Hf3Co2Ni2Si5 (Pmm2)

The starting structure is that of CoSi2 (Fm-3m), with 1/2 of the Co replaced by Ni and 3/8 of the Si replaced by Hf in one ordered arrangement.

How was it computed?
Structure relaxed by r2SCAN in the program VASP. Also run on that structure: the hybrid HSE06 (VASP). Relaxed separately: PBEsol (VASP) and the machine-learned potential SevenNet-l3i5.

Computing times, on virtual CPUs of a shared Intel Xeon server
Method | k-points | One run
r2SCAN (VASP) | 9×4×6 | not given
r2SCAN (GPAW) | 9×4×6 | 7.2 min on 8 CPUs
PBEsol (VASP) | 9×4×6 | not given
HSE06 (VASP) | 8×4×6 | not given
SevenNet-l3i5 | n/a | 1 s on 1 CPU
One run is the wall time to compute the 12-atom cell from scratch, at fixed geometry with those k-points, plus any analysis of its bands, orbitals and charges, which differs between methods. HSE06 (VASP) takes its exact exchange from every second k-point along each axis.

The properties listed below are for a state with no moment on Co or Ni. HSE06 tends to make a metal's bands too wide and its moments too large, so a GGA is often nearer to measurement. The density of states is a broadened average over interpolated bands, and can be 20% or more from the value at the Fermi level itself. The k-mesh alone can make changes of about 3% in the density of states, so its trend here is hardly resolved.

What does the calculation predict?
Property | r2SCAN | HSE06 | PBEsol | SevenNet-l3i5
Formation energy (eV/atom) | −0.585 | n/a | −0.652 | −0.646
Volume per atom (Å³) | 15.17 | n/a | 15.02 | 15.45
Bulk modulus (GPa) | n/a | n/a | n/a | 154
Density of states within 0.4 eV of E_F (states/eV per atom) | 0.54 | 0.36 | 0.59 | n/a

It has no band gap in r2SCAN. It has none in HSE06 either.

What is known of its stability?
At 0 K, SevenNet-l3i5 finds no imaginary vibration in a supercell of 48 atoms.

Where are the atoms?
The crystal is orthorhombic (Pmm2). Its primitive cell in extended XYZ format, in Å:
12
Lattice="3.9599 0 0 0 8.0507 0 0 0 5.7095" pbc="T T T"
Si 0 5.993 1.367
Si 0 2.057 1.367
Si 1.98 4.025 4.42
Si 1.98 0 4.411
Si 1.98 4.025 1.308
Co 0 0 0.014
Co 0 4.025 0.1
Ni 1.98 5.811 2.751
Ni 1.98 2.24 2.751
Hf 0 2.006 4.265
Hf 0 6.045 4.265
Hf 1.98 0 1.528